Relaxed structures: Pb2ZrTiO6

In Pb2ZrTiO6, one O atom in 18 (next to 1 Zr) was replaced by N, F or P. All runs used one cell of 30 atoms, in which the atoms and the lattice relaxed.

N substituting for O (next to 1 Zr) in Pb2ZrTiO6 (Pm), 1 in 18, spin-polarized, relaxed in PBE (VASP):
30
Lattice="4.1153 0 4.2601 0 7.9932 0 -8.4183 0 4.4152" pbc="T T T"
Ti -2.118 3.997 1.724
Zr -2.134 0 1.918
O -0.095 0 2.063
O -2.318 2.094 2.131
O -0.311 3.997 2.098
O -2.318 5.899 2.131
O 1.893 2.115 2.157
O 1.893 5.878 2.157
O -4.28 0 2.292
Pb -4.112 2.077 3.746
Pb 0.045 2.109 3.709
Pb -4.112 5.916 3.746
Pb 0.045 5.884 3.709
O -2.2 0 4.173
O 1.794 0 4.17
Pb -7.855 2.077 4.195
O 1.855 3.997 4.166
Pb -7.855 5.916 4.195
N -6.486 0 4.317
O -2.268 3.997 4.323
O -6.329 3.997 4.565
Ti -2.095 3.997 6.082
Zr -2.198 0 6.173
Ti -6.034 3.997 6.417
O -0.2 3.997 6.404
Zr -6.265 0 6.499
O -4.278 0 6.466
O -2.217 2.105 6.534
O -2.217 5.889 6.534
O -4.235 3.997 6.566

F substituting for O (next to 1 Zr) in Pb2ZrTiO6 (Pm), 1 in 18, relaxed in PBE (VASP):
30
Lattice="4.0647 0 4.3811 0 8.0915 0 -8.1289 0 4.3808" pbc="T T T"
Ti -2.043 4.046 1.773
Zr -2.054 0 1.906
O -0.016 0 2.192
O -2.058 2.104 2.229
O -4.067 4.046 2.207
O -0.019 4.046 2.18
O -2.058 5.988 2.229
O -4.097 0 2.325
O 2.048 2.103 2.255
O 2.048 5.988 2.255
Pb -4.05 2.147 3.743
Pb -0.057 2.166 3.744
Pb -4.05 5.944 3.743
Pb -0.057 5.925 3.744
O -2.007 0 4.235
O 1.962 0 4.281
F -6.051 0 4.423
O -6.098 4.046 4.432
O -2.018 4.046 4.434
O 2.019 4.046 4.383
Zr -2.026 0 6.174
Ti -6.093 4.046 6.214
Ti -2.02 4.046 6.209
Zr -6.087 0 6.568
O -2.022 2.083 6.644
O -4.045 4.046 6.611
O -2.022 6.008 6.644
O -4.016 0 6.719
Pb -4.019 2.185 8.157
Pb -4.019 5.906 8.157

P substituting for O (next to 1 Zr) in Pb2ZrTiO6 (Pm), 1 in 18, spin-polarized, relaxed in PBE (VASP):
30
Lattice="3.9221 0 4.8219 0 7.9058 0 -8.0927 0 5.0459" pbc="T T T"
Zr -2.026 0 1.938
Ti -2.09 3.953 1.959
O -2.066 2.035 2.497
O -2.066 5.871 2.497
Zr 1.968 0 2.647
O -0.139 3.953 2.565
O -0.114 0 2.712
O 1.884 2.112 2.697
O 1.884 5.794 2.697
Pb -3.99 1.969 4.101
Pb -0.141 2.167 4.112
Pb -0.141 5.739 4.112
Pb -3.99 5.937 4.101
O 2.025 0 4.802
O -2.418 0 4.915
P -5.973 0 5.049
O -2.124 3.953 5.02
O 1.853 3.953 5.048
O -6.18 3.953 5.352
Zr -2.171 0 6.849
Ti -2.054 3.953 6.775
Ti -6.035 3.953 7.13
O -0.123 0 7.217
O -0.145 3.953 7.188
O -2.163 2.09 7.337
O -2.163 5.815 7.337
O -4.122 3.953 7.439
O -4.09 0 7.634
Pb -3.854 2.153 9.175
Pb -3.854 5.753 9.175
